Relaxed structures: IrO2

Films of IrO2 with (100) faces were cut to different thicknesses. Each has the bulk's composition, and bare surfaces. The in-plane lattice was held at the bulk's, and all atoms relaxed.

The (100) surface of IrO2 (P42/mnm), 4.5 Å film, relaxed in PBE:
6
Lattice="4.529 0 0 0 3.1801 0 0 0 16.9992" pbc="T T F"
O 3.699 1.59 6.451
Ir 4.382 0 7.375
O 0.977 1.59 8.035
O 3.241 0 8.965
Ir 2.117 1.59 9.624
O 1.435 0 10.548

The (100) surface of IrO2 (P42/mnm), 6.8 Å film, relaxed in PBE:
9
Lattice="4.529 0 0 0 3.1801 0 0 0 19.2637" pbc="T T F"
O 4.019 1.59 6.353
Ir 0.004 0 7.375
O 0.82 1.59 8.307
O 2.974 0 8.585
Ir 2.264 1.59 9.632
O 1.554 0 10.679
O 3.709 1.59 10.957
Ir 4.525 0 11.889
O 0.51 1.59 12.911

The (100) surface of IrO2 (P42/mnm), 9.1 Å film, relaxed in PBE:
12
Lattice="4.529 0 0 0 3.1801 0 0 0 21.5281" pbc="T T F"
O 3.951 1.59 6.377
Ir 4.492 0 7.386
O 0.808 1.59 8.287
O 2.929 0 8.603
Ir 2.221 1.59 9.634
O 1.45 0 10.606
O 3.715 1.59 10.922
Ir 4.485 0 11.894
O 0.665 1.59 12.925
O 3.072 0 13.241
Ir 2.228 1.59 14.143
O 1.687 0 15.151

The (100) surface of IrO2 (P42/mnm), 11.3 Å film, relaxed in PBE:
15
Lattice="4.529 0 0 0 3.1801 0 0 0 23.7925" pbc="T T F"
O 3.888 1.59 6.394
Ir 4.519 0 7.338
O 0.966 1.59 8.145
O 3.219 0 8.839
Ir 2.261 1.59 9.616
O 1.356 0 10.461
O 3.631 1.59 11.06
Ir 0 0 11.896
O 0.898 1.59 12.733
O 3.173 0 13.332
Ir 2.268 1.59 14.176
O 1.31 0 14.953
O 3.563 1.59 15.647
Ir 0.01 0 16.454
O 0.641 1.59 17.398
